Relaxed structures: Mn2As2O7

In Mn2As2O7, the spins of the Mn atoms were started parallel, alternating in sign from one plane of Mn to the next, or absent. The atoms, the lattice and the sizes of the moments relaxed in each state.

Mn2As2O7 (C2/m), spins ferromagnetic, relaxed in r2SCAN (VASP):
{"group": "C2/m", "cell": {"a": 6.75, "b": 8.76, "c": 4.835, "beta": 102.65}, "sites": [["As", "4i", 0.2321, 0, 0.405], ["Mn", "4g", 0, 0.307, 0], ["O", "2c", 0, 0, 0.5], ["O", "4i", 0.1028, 0.5, 0.2773], ["O", "8j", 0.2349, 0.1606, 0.2133]]}

Mn2As2O7 (C2/m), spins ferromagnetic, relaxed in PBEsol (GPAW):
{"group": "C2/m", "cell": {"a": 6.695, "b": 8.774, "c": 4.861, "beta": 102.37}, "sites": [["As", "4i", 0.2366, 0, 0.4027], ["Mn", "4g", 0, 0.3064, 0], ["O", "2c", 0, 0, 0.5], ["O", "4i", 0.0967, 0.5, 0.2752], ["O", "8j", 0.2365, 0.1631, 0.2101]]}

Mn2As2O7 (C2/m), spins alternating (001) planes, relaxed in r2SCAN (VASP):
{"group": "C2/m", "cell": {"a": 6.747, "b": 8.752, "c": 9.674, "beta": 102.64}, "sites": [["As", "4i", 0.232, 0, 0.2025], ["As", "4i", 0.2323, 0, 0.7024], ["Mn", "4g", 0, 0.3074, 0], ["Mn", "4h", 0, 0.3072, 0.5], ["O", "4i", 0.0005, 0, 0.251], ["O", "4i", 0.1023, 0.5, 0.6388], ["O", "4i", 0.1031, 0.5, 0.1385], ["O", "8j", 0.2347, 0.1607, 0.1066], ["O", "8j", 0.2351, 0.1608, 0.6066]]}

Mn2As2O7 (C2/m), spins alternating (001) planes, relaxed in PBEsol (GPAW):
{"group": "C2/m", "cell": {"a": 6.68, "b": 8.753, "c": 9.744, "beta": 102.3}, "sites": [["As", "4i", 0.237, 0, 0.7013], ["As", "4i", 0.2371, 0, 0.2013], ["Mn", "4g", 0, 0.307, 0], ["Mn", "4h", 0, 0.307, 0.5], ["O", "4i", 0.0001, 0, 0.7502], ["O", "4i", 0.0964, 0.5, 0.1376], ["O", "4i", 0.0965, 0.5, 0.6375], ["O", "8j", 0.2366, 0.1636, 0.605], ["O", "8j", 0.2366, 0.1636, 0.105]]}

Mn2As2O7 (C2/m), spins alternating (100) planes, relaxed in r2SCAN (VASP):
{"group": "C2/m", "cell": {"a": 6.749, "b": 8.748, "c": 4.833, "beta": 102.6}, "sites": [["As", "4i", 0.2322, 0, 0.4048], ["Mn", "4g", 0, 0.3071, 0], ["O", "2c", 0, 0, 0.5], ["O", "4i", 0.1028, 0.5, 0.2772], ["O", "8j", 0.2348, 0.1609, 0.2128]]}

Mn2As2O7 (C2/m), spins alternating (100) planes, relaxed in PBEsol (GPAW):
{"group": "C2/m", "cell": {"a": 6.682, "b": 8.756, "c": 4.863, "beta": 102.25}, "sites": [["As", "4i", 0.2369, 0, 0.4022], ["Mn", "4g", 0, 0.3071, 0], ["O", "2c", 0, 0, 0.5], ["O", "4i", 0.0966, 0.5, 0.2752], ["O", "8j", 0.2359, 0.1636, 0.2089]]}

Mn2As2O7 (C2/m), no spin, relaxed in r2SCAN (VASP):
{"group": "C2/m", "cell": {"a": 5.428, "b": 8.033, "c": 6.387, "beta": 93.35}, "sites": [["As", "4i", 0.2396, 0.5, 0.6527], ["Mn", "4g", 0, 0.3274, 0], ["O", "2c", 0, 0, 0.5], ["O", "4i", 0.1166, 0.5, 0.1448], ["O", "8j", 0.212, 0.1757, 0.1729]]}

Mn2As2O7 (C2/m), no spin, relaxed in PBEsol (GPAW):
{"group": "C2/m", "cell": {"a": 5.402, "b": 8.082, "c": 6.44, "beta": 93.67}, "sites": [["As", "4i", 0.2362, 0.5, 0.6536], ["Mn", "4g", 0, 0.3281, 0], ["O", "2c", 0, 0, 0.5], ["O", "4i", 0.1173, 0.5, 0.1449], ["O", "8j", 0.213, 0.1775, 0.1695]]}
